Computed properties of Cu4Zn5 (I4/mmm)

The starting structure is a calculated one from the Alexandria database (agm003291942).

Method
We optimised the atoms and lattice with plane-wave r2SCAN in VASP, keeping the symmetry. For comparison we relaxed it with the machine-learned potential SevenNet-l3i5.

Computing times, on virtual CPUs of a shared Intel Xeon server
Method | k-points | One run
r2SCAN (VASP) | 9×9×9 | not given
r2SCAN (GPAW) | 9×9×9 | 7.9 min on 8 CPUs
OFR2 (VASP) | 9×9×9 | not given
r2SCAN+D4 (VASP) | 9×9×9 | not given
SCAN+rVV10 (VASP) | 9×9×9 | not given
SevenNet-l3i5 | n/a | under 1 s on 1 CPU
One run is the wall time to compute the 9-atom cell from scratch, at fixed geometry with those k-points, plus any analysis of its bands, orbitals and charges, which differs between methods.

The density of states is a broadened average over interpolated bands, and can be 20% or more from the value at the Fermi level itself.

Structure
Tetragonal, I4/mmm (No. 139), with a = 8.148 Å, c = 3.439 Å
Cu 8h (0.333, 0.333, 0)
Zn 2a (0, 0, 0), 8i (0, 0.327, 0)

Properties
Property | r2SCAN | SevenNet-l3i5
Formation energy (eV/atom) | −0.080 | −0.106
Volume per atom (Å³) | 12.68 | 13.17
Bulk modulus (GPa) | n/a | 115
Density of states at E_F (states/eV per atom) | 0.20 | n/a
Highest phonon at Γ (cm⁻¹) | n/a | 194

It has no band gap in r2SCAN. Local-orbital AM05 in the program SIESTA disagrees on the highest TO phonon at Γ, giving 252 cm⁻¹.

Stability
At 0 K, SevenNet-l3i5 finds no imaginary vibration in a supercell of 72 atoms.